Relaxed structures: InGaS2

Sheets with different numbers of (0001) layers were taken from layered InGaS2, stacked as in the bulk. Each sheet stands free in vacuum, and its atoms and in-plane lattice relaxed.

A sheet of InGaS2 (P-3m1), 4 layers, relaxed in PBE+D3(BJ) (GPAW):
16
Lattice="3.7276 0 0 -1.8638 3.2282 0 0 0 41.6671" pbc="T T F"
S 1.864 1.076 6.487
Ga 0 2.152 7.539
In 0 2.152 10.161
S 1.864 1.076 11.428
S 0 2.152 14.392
In 1.864 1.076 15.658
Ga 1.864 1.076 18.277
S 0 2.152 19.323
S 1.864 1.076 22.344
Ga 0 2.152 23.39
In 0 2.152 26.009
S 1.864 1.076 27.275
S 0 2.152 30.239
In 1.864 1.076 31.506
Ga 1.864 1.076 34.128
S 0 2.152 35.18
